Relaxed structures: RhPt3

Films of RhPt3 with (11-20) faces were cut to different thicknesses. Each has the bulk's composition, and bare surfaces. Indices refer to the conventional cell of the ordered crystal (R-3m). On the cubic axes of the simpler crystal in which Rh and Pt aren't told apart, (11-20) is of the type {110}. The in-plane lattice was held at the bulk's, and all atoms relaxed.

RhPt3 (R-3m), relaxed in r2SCAN:
{"group": "R-3m", "cell": {"a": 2.764, "c": 27.061}, "sites": [["Pt", "3b", 0, 0, 0.5], ["Pt", "6c", 0, 0, 0.2522], ["Rh", "3a", 0, 0, 0]]}

RhPt3 (R-3m), relaxed in PBEsol:
{"group": "R-3m", "cell": {"a": 2.748, "c": 26.904}, "sites": [["Pt", "3b", 0, 0, 0.5], ["Pt", "6c", 0, 0, 0.2521], ["Rh", "3a", 0, 0, 0]]}

The (11-20) surface of RhPt3 (R-3m), 4.1 Å film, relaxed in r2SCAN:
12
Lattice="9.1605 0.0004 0 -0.834 4.7135 0 0 0 15.7483" pbc="T T F"
Pt 4.58 0 6.57
Pt 2.023 1.149 6.565
Pt 6.304 3.565 6.565
Rh -0.417 2.357 6.664
Rh 0 0 7.874
Pt 6.654 1.197 7.874
Pt 4.163 2.357 7.874
Pt 1.672 3.517 7.874
Rh -0.417 2.357 9.085
Pt 4.58 0 9.179
Pt 2.023 1.149 9.183
Pt 6.304 3.565 9.183

The (11-20) surface of RhPt3 (R-3m), 4.1 Å film, relaxed in PBEsol:
12
Lattice="9.1073 0 0 -0.8293 4.6875 0 0 0 15.7483" pbc="T T F"
Pt 4.554 0 6.566
Pt 2.015 1.156 6.567
Pt 6.262 3.532 6.567
Rh -0.415 2.344 6.661
Rh 0 0 7.874
Pt 6.62 1.176 7.874
Pt 4.139 2.344 7.874
Pt 1.658 3.511 7.874
Rh -0.415 2.344 9.087
Pt 4.554 0 9.182
Pt 2.015 1.156 9.181
Pt 6.262 3.532 9.181

The (11-20) surface of RhPt3 (R-3m), 5.5 Å film, relaxed in r2SCAN:
16
Lattice="9.1605 0.0004 0 -0.834 4.7135 0 0 0 17.1225" pbc="T T F"
Pt 4.58 0 6.577
Pt 2.033 1.181 6.585
Pt 6.294 3.533 6.585
Rh -0.417 2.357 6.715
Pt 4.163 2.357 7.726
Rh 0 0 7.774
Pt 6.683 1.154 7.768
Pt 1.644 3.56 7.768
Rh -0.417 2.357 9.348
Pt 4.58 0 9.397
Pt 2.061 1.203 9.354
Pt 6.266 3.51 9.354
Rh 0 0 10.408
Pt 6.711 1.176 10.538
Pt 4.163 2.357 10.545
Pt 1.616 3.538 10.538

The (11-20) surface of RhPt3 (R-3m), 5.5 Å film, relaxed in PBEsol:
16
Lattice="9.1073 0 0 -0.8293 4.6875 0 0 0 17.1225" pbc="T T F"
Pt 4.554 0 6.589
Pt 2.031 1.171 6.593
Pt 6.247 3.517 6.593
Rh -0.415 2.344 6.721
Rh 0 0 7.767
Pt 6.647 1.155 7.782
Pt 4.139 2.344 7.752
Pt 1.63 3.532 7.782
Pt 2.045 1.188 9.341
Pt 6.233 3.499 9.341
Pt 4.554 0 9.371
Rh -0.415 2.344 9.355
Rh 0 0 10.401
Pt 6.662 1.173 10.53
Pt 4.139 2.344 10.534
Pt 1.616 3.514 10.53

The (11-20) surface of RhPt3 (R-3m), 6.9 Å film, relaxed in r2SCAN:
20
Lattice="9.1605 0.0004 0 -0.834 4.7135 0 0 0 18.4966" pbc="T T F"
Pt 4.58 0 6.631
Pt 2.021 1.182 6.611
Pt 6.305 3.532 6.611
Rh -0.417 2.357 6.676
Rh 0 0 7.815
Pt 6.705 1.178 7.767
Pt 4.163 2.357 7.771
Pt 1.622 3.536 7.767
Pt 4.58 0 9.248
Pt 2.038 1.162 9.248
Rh -0.417 2.357 9.248
Pt 6.288 3.552 9.248
Rh 0 0 10.682
Pt 6.705 1.178 10.729
Pt 4.163 2.357 10.726
Pt 1.622 3.536 10.729
Rh -0.417 2.357 11.82
Pt 4.58 0 11.866
Pt 2.021 1.182 11.885
Pt 6.305 3.532 11.885

The (11-20) surface of RhPt3 (R-3m), 6.9 Å film, relaxed in PBEsol:
20
Lattice="9.1073 0 0 -0.8293 4.6875 0 0 0 18.4966" pbc="T T F"
Pt 4.554 0 6.618
Pt 2.017 1.168 6.609
Pt 6.261 3.52 6.609
Rh -0.415 2.344 6.689
Rh 0 0 7.835
Pt 6.659 1.172 7.789
Pt 4.139 2.344 7.785
Pt 1.619 3.515 7.789
Pt 4.554 0 9.248
Pt 2.03 1.165 9.248
Rh -0.415 2.344 9.248
Pt 6.248 3.522 9.248
Rh 0 0 10.661
Pt 6.659 1.172 10.707
Pt 4.139 2.344 10.711
Pt 1.619 3.515 10.707
Rh -0.415 2.344 11.807
Pt 4.554 0 11.878
Pt 2.017 1.168 11.887
Pt 6.261 3.52 11.887

The (11-20) surface of RhPt3 (R-3m), 8.2 Å film, relaxed in r2SCAN:
24
Lattice="9.1605 0.0004 0 -0.834 4.7135 0 0 0 19.8708" pbc="T T F"
Pt 4.58 0 6.568
Pt 2.016 1.19 6.573
Pt 6.311 3.524 6.573
Rh -0.417 2.357 6.682
Pt 6.687 1.162 7.76
Pt 4.163 2.357 7.776
Pt 1.64 3.552 7.76
Rh 0 0 7.852
Rh -0.417 2.357 9.244
Pt 4.58 0 9.274
Pt 2.03 1.171 9.27
Pt 6.297 3.543 9.27
Rh 0 0 10.627
Pt 6.714 1.186 10.601
Pt 4.163 2.357 10.597
Pt 1.613 3.528 10.601
Rh -0.417 2.357 12.019
Pt 4.58 0 12.094
Pt 2.057 1.195 12.111
Pt 6.27 3.519 12.111
Rh 0 0 13.188
Pt 6.728 1.167 13.298
Pt 4.163 2.357 13.302
Pt 1.599 3.547 13.298

The (11-20) surface of RhPt3 (R-3m), 8.2 Å film, relaxed in PBEsol:
24
Lattice="9.1073 0 0 -0.8293 4.6875 0 0 0 19.8708" pbc="T T F"
Pt 4.554 0 6.579
Pt 2.006 1.172 6.588
Pt 6.272 3.515 6.588
Rh -0.415 2.344 6.692
Pt 6.647 1.162 7.782
Pt 4.139 2.344 7.785
Pt 1.631 3.526 7.782
Rh 0 0 7.872
Pt 4.554 0 9.273
Pt 2.024 1.171 9.276
Rh -0.415 2.344 9.257
Pt 6.254 3.517 9.276
Rh 0 0 10.614
Pt 6.669 1.173 10.595
Pt 4.139 2.344 10.598
Pt 1.609 3.514 10.595
Rh -0.415 2.344 11.999
Pt 4.554 0 12.086
Pt 2.045 1.182 12.089
Pt 6.233 3.505 12.089
Rh 0 0 13.178
Pt 6.687 1.172 13.283
Pt 4.139 2.344 13.291
Pt 1.591 3.516 13.283
